Crystal record: RuSTe (Cm)

The starting structure is that of IrTe2 (C2/m), with Ir replaced by Ru and half of the Te replaced by S in one ordered arrangement.

Method
Structure relaxed by PBEsol in the program VASP. Relaxed separately: the machine-learned potential SevenNet-l3i5.

Computing times, on virtual CPUs of a shared server
Method | k-points | One run
PBEsol (VASP) | 9×6×9 | 3 min on 8 CPUs
SevenNet-l3i5 | n/a | under 1 s on 1 CPU
One run is the wall time to compute the 9-atom cell from scratch, at fixed geometry with those k-points, plus any analysis of its bands, orbitals and charges, which differs between methods.

A machine-learned potential finds that this structure, once disturbed, distorts and gains at least 7 meV per atom. The density of states is a broadened average over interpolated bands, and can be 20% or more from the value at the Fermi level itself. The formation energy's elemental references include the S8 molecule.

Structure
The crystal is monoclinic (Cm). Its primitive cell in POSCAR format:
RuSTe
1.0
-3.7072 0 0
0 -0.0922 5.1369
1.8536 9.313 0.0005
S Ru Te
3 3 3
Direct
0.1089 0.7714 0.2178
0.2232 0.1747 0.4464
0.4572 0.8143 0.9145
0.0022 0.5551 0.0044
0.6585 0.9613 0.3169
0.343 0.9835 0.686
0.8818 0.2928 0.7637
0.5458 0.2455 0.0916
0.7794 0.7013 0.5587

Properties
Formation energy (eV/atom): PBEsol gives −0.264, SevenNet-l3i5 gives −0.284
Volume per atom (Å³): PBEsol gives 19.71, SevenNet-l3i5 gives 20.71
Bulk modulus (GPa): SevenNet-l3i5 gives 82
Density of states at E_F (states/eV per atom): PBEsol gives 0.58

It has no band gap in PBEsol.

Stability
At 0 K, SevenNet-l3i5 finds it unstable, with imaginary vibration in a supercell of 72 atoms (down to 59i cm⁻¹).